Cd2MgSbBi (Cmc21)

This crystal was built from Ca2MgSbBi (Cmc21) by replacing Ca by Cd.

How was it computed?
PBEsol: plane-wave DFT (VASP), gave the structure
MACE-MPA-0: machine-learned potential, relaxed for itself

Computing times, on virtual CPUs of a shared Intel Xeon server
Method | k-points | One run
PBEsol (VASP) | 7×5×7 | 3.8 min on 1 CPU
HSE06 (VASP) | 4×3×4 | 12 min on 16 CPUs
MACE-MPA-0 | n/a | under 1 s on 1 CPU
One run is the wall time to compute the 10-atom cell from scratch, at fixed geometry with those k-points, plus any analysis of its bands, orbitals and charges, which differs between methods.

A machine-learned potential finds that this structure, once disturbed, distorts and gains at least 17 meV per atom. The density of states is a broadened average over interpolated bands, and can be 20% or more from the value at the Fermi level itself.

Where are the atoms?
The crystal is orthorhombic (Cmc21). Its primitive cell in POSCAR format:
Cd2MgSbBi
1.0
4.6686 0 0
0 0 6.3723
2.3343 -8.357 0
Mg Cd Sb Bi
2 4 2 2
Direct
0.3976 0.6734 0.2047
0.6024 0.1734 0.7953
0.0034 0.4048 0.9932
0.9966 0.9048 0.0068
0.1883 0.8842 0.6233
0.8117 0.3842 0.3767
0.4194 0.204 0.1612
0.5806 0.704 0.8388
0.189 0.3743 0.622
0.811 0.8743 0.378

What does the calculation predict?
Property | Method and value
Formation energy (eV/atom) | PBEsol gives −0.018, MACE-MPA-0 gives −0.030
Volume per atom (Å³) | PBEsol gives 24.86, MACE-MPA-0 gives 26.72
Bulk modulus (GPa) | PBEsol gives 46, MACE-MPA-0 gives 34
Density of states at E_F (states/eV per atom) | PBEsol gives 0.45
Shear modulus (GPa) | PBEsol gives 7, MACE-MPA-0 gives 4
Debye temperature from elasticity (K) | PBEsol gives 108, MACE-MPA-0 gives 85
Highest phonon at Γ (cm⁻¹) | PBEsol gives 183, MACE-MPA-0 gives 174

It has no band gap in PBEsol.

What is known of its stability?
At 0 K, PBEsol finds no imaginary vibration at the zone centre.